Magnetic moments of Co2VO5 (Cmc21)

The starting structure is that of Fe2TiO5 (Cmcm), with Fe replaced by Co, and Ti replaced by V.

Method
VASP relaxed the atoms and the lattice in PBE+U, with PBE PAW potentials (O, V_pv, Co), a 520 eV cutoff, Gaussian smearing of 0.05 eV, U = 3.25 eV on V d, U = 3.32 eV on Co d and 7×7×2 k-points along the computed cell's own vectors. The spins are collinear and spin–orbit coupling is left out, so no moment has an orbital part. An atom's moment is the part within a sphere round it, so the atoms' moments needn't add up to the cell's. In a test, such moments on V to Ni lay typically 0.2 to 0.4 μB from measured ordered moments. In a test, a search of spin orders like the one below ended with antiparallel spins for three in four known antiferromagnets, and with parallel ones for seven in eight ferromagnets.

Computing times, on virtual CPUs of a shared server
Method | k-points | Work | Runs | Total CPU time
PBE+U (VASP) | 7×7×2 | 1 cell of 16 atoms, relaxed | 40 | 38 h
A total includes any relaxation, mostly from another method's geometry, and further runs for band edges, spin states, other properties or references, whose cells and meshes can differ.

A machine-learned potential finds that the relaxed structure, once disturbed, distorts and gains about 6 meV per atom or more. The relaxed crystal lies within 0.1 Å of the higher symmetry Cmcm. In a test of crystals so near a higher symmetry, about one in twenty had stopped over 1 meV per atom short of its minimum. The PBE+U formation energy is against the pure elements, each relaxed by the same method but with no U on V or Co. It includes the fitted corrections of Wang et al. (2021) that the Materials Project uses: −0.687 eV for each O, −1.700 eV for each V and −1.638 eV for each Co. In a test on known compounds, such values lay typically 0.05 eV per atom from measured enthalpies, and over 0.18 in one case of ten. It doesn't show whether the crystal is stable against other compounds.

Structure
The crystal is orthorhombic, Cmc21 (No. 36), with a = 3.588 Å, b = 10.188 Å, c = 10.113 Å. These and the sites are of the conventional cell, and the computed one has 16 atoms.

Element | Site | Position | Spin moment in PBE+U (μB)
O | 4a | 0, 0.3069, 0.4146 | −0.17
O | 4a | 0, 0.3112, 0.0840 | 0.24
O | 4a | 0, 0.0495, 0.3786 | 0.02
O | 4a | 0, 0.0502, 0.1228 | 0.00
O | 4a | 0, 0.7226, 0.2481 | 0.01
V | 4a | 0, 0.1650, 0.2511 | −0.01
Co | 4a | 0, 0.1413, 0.5583 | 2.87
Co | 4a | 0, 0.1401, 0.9424 | −2.81

Results
Net spin moment of the 16-atom cell: PBE+U gives 0.28 μB
Formation energy: PBE+U gives −1.680 eV/atom
Volume: PBE+U gives 11.55 Å³ per atom

In PBE+U the state given has antiparallel spins that don't cancel, and no gap or one of under 0.1 eV. Its spins started with sizes of 0.6 μB on Co. The crystal was first relaxed from a start with parallel spins, and two other patterns of signs were then tried at that geometry. The lower lay 36 meV per atom of Co below the first state, so it was relaxed in its turn and is the one given. The first had parallel spins, with a net moment of 14.00 μB for this cell. An order that wasn't tried may lie lower. The relaxation kept the symmetry of the atoms and their starting spins. Any distortions of under 0.02 Å were then averaged out. The crystal started in the space group Cmcm and ended in Cmc21. That change may belong to this one state at 0 K, and need not be seen in a sample.